Computed properties of HfWSi4 (P2/c)

This crystal was derived from HfTiSi4 (P2/c; itself made from TiSi2 by substitution) by replacing Ti by W.

How was it computed?
The geometry is from PBEsol (VASP, 450 eV cutoff) under symmetry constraints. Values from the machine-learned potential MACE-MPA-0 follow a separate relaxation.

Computing times, on virtual CPUs of a shared server
Method | k-points | One run
PBEsol (VASP) | 7×4×7 | 3.2 min on 2 CPUs
r2SCAN (VASP) | 7×4×7 | 2.8 min on 6 CPUs
MACE-MPA-0 | n/a | under 1 s on 1 CPU
One run is the wall time to compute the 12-atom cell from scratch, at fixed geometry with those k-points, plus any analysis of its bands, orbitals and charges, which differs between methods.

The density of states is a broadened average over interpolated bands, and can be 20% or more from the value at the Fermi level itself.

Where are the atoms?
The crystal is monoclinic (P2/c). Its primitive cell in POSCAR format:
HfWSi4
1.0
4.8103 0 -0.041
0 8.705 0
-2.4222 0 4.1763
Si W Hf
8 2 2
Direct
0.3479 0.131 0.4041
0.6521 0.131 0.0959
0.8411 0.3784 0.4009
0.1589 0.3784 0.0991
0.8411 0.6216 0.9009
0.1589 0.6216 0.5991
0.3479 0.869 0.9041
0.6521 0.869 0.5959
0.5 0.6221 0.25
0.5 0.3779 0.75
0 0.1269 0.75
0 0.8731 0.25

What is known of its stability?
At 0 K, MACE-MPA-0 finds no imaginary vibration in a supercell of 48 atoms.

What does the calculation predict?
Formation energy (eV/atom): PBEsol gives −0.457, MACE-MPA-0 gives −0.337
Volume per atom (Å³): PBEsol gives 14.50, MACE-MPA-0 gives 14.69
Bulk modulus (GPa): MACE-MPA-0 gives 199
Density of states within 0.4 eV of E_F (states/eV per atom): PBEsol gives 0.31

It has no band gap in PBEsol, and the states at the Fermi level are mainly W d and Hf d.